Relaxed structures: V3Pd

In V3Pd, one V atom in 24 was replaced by Ti, Nb or Mo. All runs used one cell of 32 atoms, in which the atoms and the lattice relaxed.

Ti substituting for V in V3Pd (Pm-3n), 1 in 24, relaxed in r2SCAN:
{"group": "I-4m2", "cell": {"a": 9.577, "c": 9.593}, "sites": [["Pd", "8i", 0, 0.2496, 0.8734], ["Pd", "8i", 0, 0.2498, 0.3728], ["Ti", "2d", 0, 0.5, 0.75], ["V", "2a", 0, 0, 0], ["V", "2b", 0, 0, 0.5], ["V", "2c", 0, 0.5, 0.25], ["V", "4e", 0, 0, 0.2491], ["V", "4f", 0, 0.5, 0.0096], ["V", "16j", 0.1246, 0.2497, 0.1232], ["V", "16j", 0.1254, 0.2481, 0.6233]]}

Ti substituting for V in V3Pd (Pm-3n), 1 in 24, relaxed in PBEsol:
{"group": "I-4m2", "cell": {"a": 9.517, "c": 9.527}, "sites": [["Pd", "8i", 0, 0.2499, 0.8738], ["Pd", "8i", 0, 0.25, 0.3731], ["Ti", "2d", 0, 0.5, 0.75], ["V", "2a", 0, 0, 0], ["V", "2b", 0, 0, 0.5], ["V", "2c", 0, 0.5, 0.25], ["V", "4e", 0, 0, 0.2491], ["V", "4f", 0, 0.5, 0.0085], ["V", "16j", 0.1247, 0.2497, 0.1235], ["V", "16j", 0.1254, 0.2479, 0.6234]]}

Ti substituting for V in V3Pd (Pm-3n), 1 in 24, relaxed in HSE06:
{"group": "I-4m2", "cell": {"a": 9.529, "c": 9.556}, "sites": [["Pd", "8i", 0, 0.2493, 0.3726], ["Pd", "8i", 0, 0.2496, 0.8731], ["Ti", "2d", 0, 0.5, 0.75], ["V", "2a", 0, 0, 0], ["V", "2b", 0, 0, 0.5], ["V", "2c", 0, 0.5, 0.25], ["V", "4e", 0, 0, 0.2494], ["V", "4f", 0, 0.5, 0.0143], ["V", "16j", 0.1245, 0.2483, 0.6237], ["V", "16j", 0.1251, 0.2492, 0.1226]]}

Nb substituting for V in V3Pd (Pm-3n), 1 in 24, relaxed in r2SCAN:
{"group": "I-4m2", "cell": {"a": 9.6, "c": 9.598}, "sites": [["Nb", "2d", 0, 0.5, 0.75], ["Pd", "8i", 0, 0.2469, 0.877], ["Pd", "8i", 0, 0.2501, 0.3745], ["V", "2a", 0, 0, 0], ["V", "2b", 0, 0, 0.5], ["V", "2c", 0, 0.5, 0.25], ["V", "4e", 0, 0, 0.2496], ["V", "4f", 0, 0.5, 0.0091], ["V", "16j", 0.1247, 0.25, 0.1249], ["V", "16j", 0.1262, 0.2474, 0.6242]]}

Nb substituting for V in V3Pd (Pm-3n), 1 in 24, relaxed in PBEsol:
{"group": "I-4m2", "cell": {"a": 9.536, "c": 9.539}, "sites": [["Nb", "2d", 0, 0.5, 0.75], ["Pd", "8i", 0, 0.247, 0.8771], ["Pd", "8i", 0, 0.2501, 0.3744], ["V", "2a", 0, 0, 0], ["V", "2b", 0, 0, 0.5], ["V", "2c", 0, 0.5, 0.25], ["V", "4e", 0, 0, 0.2497], ["V", "4f", 0, 0.5, 0.0087], ["V", "16j", 0.1247, 0.2501, 0.125], ["V", "16j", 0.1259, 0.2475, 0.6242]]}

Nb substituting for V in V3Pd (Pm-3n), 1 in 24, relaxed in HSE06:
{"group": "I-4m2", "cell": {"a": 9.558, "c": 9.549}, "sites": [["Nb", "2d", 0, 0.5, 0.75], ["Pd", "8i", 0, 0.2467, 0.8771], ["Pd", "8i", 0, 0.2494, 0.375], ["V", "2a", 0, 0, 0], ["V", "2b", 0, 0, 0.5], ["V", "2c", 0, 0.5, 0.25], ["V", "4e", 0, 0, 0.2494], ["V", "4f", 0, 0.5, 0.0137], ["V", "16j", 0.1258, 0.2499, 0.1246], ["V", "16j", 0.1264, 0.2479, 0.625]]}

Mo substituting for V in V3Pd (Pm-3n), 1 in 24, relaxed in r2SCAN:
{"group": "I-4m2", "cell": {"a": 9.584, "c": 9.574}, "sites": [["Mo", "2d", 0, 0.5, 0.75], ["Pd", "8i", 0, 0.2451, 0.8795], ["Pd", "8i", 0, 0.2489, 0.377], ["V", "2a", 0, 0, 0], ["V", "2b", 0, 0, 0.5], ["V", "2c", 0, 0.5, 0.25], ["V", "4e", 0, 0, 0.2508], ["V", "4f", 0, 0.5, 0.0022], ["V", "16j", 0.1254, 0.2515, 0.1269], ["V", "16j", 0.1257, 0.2507, 0.6266]]}

Mo substituting for V in V3Pd (Pm-3n), 1 in 24, relaxed in PBEsol:
{"group": "I-4m2", "cell": {"a": 9.519, "c": 9.517}, "sites": [["Mo", "2d", 0, 0.5, 0.75], ["Pd", "8i", 0, 0.2452, 0.879], ["Pd", "8i", 0, 0.2488, 0.3764], ["V", "2a", 0, 0, 0], ["V", "2b", 0, 0, 0.5], ["V", "2c", 0, 0.5, 0.25], ["V", "4e", 0, 0, 0.2507], ["V", "4f", 0, 0.5, 0.0027], ["V", "16j", 0.1253, 0.2516, 0.1267], ["V", "16j", 0.1256, 0.251, 0.6263]]}

Mo substituting for V in V3Pd (Pm-3n), 1 in 24, relaxed in HSE06:
{"group": "I-4m2", "cell": {"a": 9.529, "c": 9.538}, "sites": [["Mo", "2d", 0, 0.5, 0.75], ["Pd", "8i", 0, 0.2457, 0.882], ["Pd", "8i", 0, 0.2487, 0.3798], ["V", "2a", 0, 0, 0], ["V", "2b", 0, 0, 0.5], ["V", "2c", 0, 0.5, 0.25], ["V", "4e", 0, 0, 0.2504], ["V", "4f", 0, 0.5, 0.0046], ["V", "16j", 0.1252, 0.2506, 0.6284], ["V", "16j", 0.1257, 0.2517, 0.1286]]}
